Relaxed structures: YNi5

In YNi5, a fraction x of the Ni atoms was replaced by Rh. Every composition used one cell of 6 atoms with 5 of these sites, and the atoms and the lattice relaxed.

YNi5 (P6/mmm), spin-polarized, relaxed in rSCAN (VASP):
{"group": "P6/mmm", "cell": {"a": 4.836, "c": 3.906}, "sites": [["Ni", "2c", "1/3", "2/3", 0], ["Ni", "3g", 0, 0.5, 0.5], ["Y", "1a", 0, 0, 0]]}

YNi3Rh2 (P6/mmm), spin-polarized, relaxed in rSCAN (VASP) (doubtful):
{"group": "P6/mmm", "cell": {"a": 4.957, "c": 4.148}, "sites": [["Ni", "3g", 0, 0.5, 0.5], ["Rh", "2c", "1/3", "2/3", 0], ["Y", "1a", 0, 0, 0]]}

YNi3Rh2 (P6/mmm), spin-polarized, relaxed in PBE (CP2K) (doubtful):
{"group": "P6/mmm", "cell": {"a": 5.018, "c": 4.186}, "sites": [["Ni", "3g", 0, 0.5, 0.5], ["Rh", "2c", "1/3", "2/3", 0], ["Y", "1a", 0, 0, 0]]}

YNi2Rh3 (Cmmm), relaxed in rSCAN (VASP):
{"group": "Cmmm", "cell": {"a": 4.914, "b": 8.896, "c": 4.186}, "sites": [["Ni", "4f", 0.25, 0.25, 0.5], ["Rh", "2c", 0, 0.5, 0.5], ["Rh", "4i", 0, 0.3191, 0], ["Y", "2a", 0, 0, 0]]}

YNi2Rh3 (Cmmm), relaxed in PBE (CP2K):
{"group": "Cmmm", "cell": {"a": 4.972, "b": 8.992, "c": 4.24}, "sites": [["Ni", "4f", 0.25, 0.25, 0.5], ["Rh", "2c", 0, 0.5, 0.5], ["Rh", "4i", 0, 0.3195, 0], ["Y", "2a", 0, 0, 0]]}

YNiRh4 (Cmmm), unstable to distortion according to a learned potential, relaxed in rSCAN (VASP):
{"group": "Cmmm", "cell": {"a": 5.217, "b": 8.614, "c": 4.25}, "sites": [["Ni", "2c", 0, 0.5, 0.5], ["Rh", "4f", 0.25, 0.25, 0.5], ["Rh", "4i", 0, 0.3438, 0], ["Y", "2a", 0, 0, 0]]}

YNiRh4 (Cmmm), unstable to distortion according to a learned potential, relaxed in PBE (CP2K):
{"group": "Cmmm", "cell": {"a": 5.274, "b": 8.717, "c": 4.296}, "sites": [["Ni", "2c", 0, 0.5, 0.5], ["Rh", "4f", 0.25, 0.25, 0.5], ["Rh", "4i", 0, 0.344, 0], ["Y", "2a", 0, 0, 0]]}

YRh5 (P6/mmm), unstable to distortion according to a learned potential, relaxed in PBEsol (VASP):
{"group": "P6/mmm", "cell": {"a": 5.148, "c": 4.267}, "sites": [["Rh", "2c", "1/3", "2/3", 0], ["Rh", "3g", 0, 0.5, 0.5], ["Y", "1a", 0, 0, 0]]}

YRh5 (P6/mmm), unstable to distortion according to a learned potential, relaxed in rSCAN (VASP):
{"group": "P6/mmm", "cell": {"a": 5.181, "c": 4.295}, "sites": [["Rh", "2c", "1/3", "2/3", 0], ["Rh", "3g", 0, 0.5, 0.5], ["Y", "1a", 0, 0, 0]]}

YRh5 (P6/mmm), unstable to distortion according to a learned potential, relaxed in PBE (CP2K):
{"group": "P6/mmm", "cell": {"a": 5.237, "c": 4.339}, "sites": [["Rh", "2c", "1/3", "2/3", 0], ["Rh", "3g", 0, 0.5, 0.5], ["Y", "1a", 0, 0, 0]]}
